Crystal record: AgCr3O2F6 (P21/c)

The starting structure is that of LiV3O2F6 (P21/c), with V replaced by Cr, and Li replaced by Ag.

VASP relaxed the atoms and the lattice in PBE+U, with PBE PAW potentials (O, F, Cr_pv, Ag), a 520 eV cutoff, Gaussian smearing of 0.05 eV, U = 3.7 eV on Cr d and 4×5×2 k-points along the computed cell's own vectors. r2SCAN was run once at that geometry, with no U, from the same starting spins. Its potential for Cr has the 3p shell in the core. The spins are collinear and spin–orbit coupling is left out, so no moment has an orbital part. An atom's moment is the part within a sphere round it, so the atoms' moments needn't add up to the cell's. In a test, such moments on V to Ni lay typically 0.2 to 0.4 μB from measured ordered moments. In a test, a search of spin orders like the one below ended with antiparallel spins for three in four known antiferromagnets, and with parallel ones for seven in eight ferromagnets.

Computing times, on virtual CPUs of a shared Intel Xeon server
Method | k-points | Work | Runs | Total CPU time
PBE+U (VASP) | 4×5×2 | 1 cell of 24 atoms, relaxed | 6 | 5.3 h
r2SCAN (VASP) | 4×5×2 | 1 cell of 24 atoms, fixed geometry | 1 | 1.7 h
A total includes any relaxation, mostly from another method's geometry, and further runs for band edges, spin states, other properties or references, whose cells and meshes can differ.

The PBE+U formation energy is against the pure elements, each relaxed by the same method but with no U on Cr. It includes the fitted corrections of Wang et al. (2021) that the Materials Project uses: −0.687 eV for each O, −0.462 eV for each F and −1.999 eV for each Cr. In a test on known compounds, such values lay typically 0.05 eV per atom from measured enthalpies, and over 0.18 in one case of ten. It doesn't show whether the crystal is stable against other compounds.

Property | Method and value
Net spin moment of the 24-atom cell | PBE+U gives 6.00 μB, r2SCAN gives 6.00 μB
Formation energy | PBE+U gives −2.469 eV/atom
Volume | PBE+U gives 12.30 Å³ per atom

In PBE+U the state given has antiparallel spins that don't cancel, and a gap at the computed k-points. Its spins started with sizes of 4 μB on Cr. The crystal was first relaxed from a start with parallel spins, and two other patterns of signs were then tried at that geometry. The lower lay 4 meV per atom of Cr below the first state, so it was relaxed in its turn and is the one given. The first had parallel spins, with a net moment of 18.00 μB for this cell. So small a difference leaves the true order open. The relaxation kept the symmetry of the atoms and their starting spins. Any distortions of under 0.02 Å were then averaged out.

The crystal is monoclinic, P21/c (No. 14), with a = 5.735 Å, b = 4.960 Å, c = 10.491 Å, β = 98.4°. These and the sites are of the conventional cell, and the computed one has 24 atoms.

Element | Site | Position | Spin moment in PBE+U (μB) | Spin moment in r2SCAN (μB)
O | 4e | 0.5232, 0.3146, 0.1753 | −0.03 | −0.02
F | 4e | 0.3423, 0.3221, 0.4189 | 0.00 | 0.00
F | 4e | 0.2166, 0.6264, 0.0678 | 0.00 | 0.00
F | 4e | 0.0136, 0.2240, 0.2066 | 0.00 | 0.01
Cr | 2d | 1/2, 0, 1/2 | −2.92 | −2.85
Cr | 4e | 0.7200, 0.0093, 0.2486 | 2.94 | 2.88
Ag | 2a | 0, 0, 0 | 0.01 | 0.01